Magnetic moments of Tm2CoAl2Ge4 (Cmce)

The starting structure is that of Sm2Al3Ge4 (Cmce), with Sm replaced by Tm, and the Al on one of its sites replaced by Co.

VASP relaxed the atoms and the lattice in PBE, with PBE PAW potentials (Al, Co, Ge_d, Tm_3), a 520 eV cutoff, Gaussian smearing of 0.1 eV and 5×5×4 k-points along the computed cell's own vectors. The spins are collinear and spin–orbit coupling is left out, so no moment has an orbital part. An atom's moment is the part within a sphere round it, so the atoms' moments needn't add up to the cell's.

Computing times, on virtual CPUs of a shared server
Method | k-points | Work | Runs | Total CPU time
PBE (VASP) | 5×5×4 | 1 cell of 18 atoms, relaxed | 4 | 3.9 h
A total includes any relaxation, mostly from another method's geometry, and further runs for band edges, spin states, other properties or references, whose cells and meshes can differ.

The 4f electrons of Tm are frozen in the core, as in Tm³⁺, so no computed moment includes theirs. By Hund's rules the free ion has 7 μB, from spin and orbit together, and a crystal's field can lower that. The PBE formation energy is against the pure elements, each relaxed by the same method, and has no fitted corrections. In a test on known compounds, such values lay typically 0.05 eV per atom from measured enthalpies, and over 0.18 in one case of ten. It doesn't show whether the crystal is stable against other compounds.

The crystal is orthorhombic (Cmce). Its 18-atom cell in extended XYZ format, in Å:
18
Lattice="2.8631 -7.3607 0 2.8631 7.3607 0 0 0 7.5664" pbc="T T T"
Al 1.432 3.23 1.892
Al 1.432 -3.23 5.675
Al 4.295 -3.23 5.675
Al 4.295 3.23 1.892
Co 0 0 0
Co 2.863 0 3.783
Ge 1.432 0.658 1.892
Ge 1.432 -0.658 5.675
Ge 4.295 -0.658 5.675
Ge 4.295 0.658 1.892
Ge 2.863 4.862 0.32
Ge 2.863 -4.862 7.246
Ge 2.863 2.498 4.103
Ge 2.863 -2.498 3.463
Tm 2.863 5.709 3.175
Tm 2.863 -5.709 4.392
Tm 2.863 1.652 6.958
Tm 2.863 -1.652 0.609

Spin moments in μB, without the 4f electrons of Tm, in the same order of atoms:
PBE: 0.00 0.00 0.00 0.00 0.00 0.00 0.00 0.00 0.00 0.00 0.00 0.00 0.00 0.00 0.00 0.00 0.00 0.00

Net spin moment of the 18-atom cell, without the 4f electrons of Tm: PBE gives 0.00 μB
Formation energy: PBE gives −0.455 eV/atom
Volume: PBE gives 17.72 Å³ per atom

In PBE the state given has no atom with a moment of 0.1 μB or more, and no gap or one of under 0.1 eV. Its spins started with sizes of 2.5 μB on Co. The crystal was first relaxed from a start with parallel spins, and one other pattern of signs was then tried at that geometry. That ended with much the same moments as the first. An order that wasn't tried may lie lower. The relaxation kept the symmetry of the atoms and their starting spins. Any distortions of under 0.02 Å were then averaged out.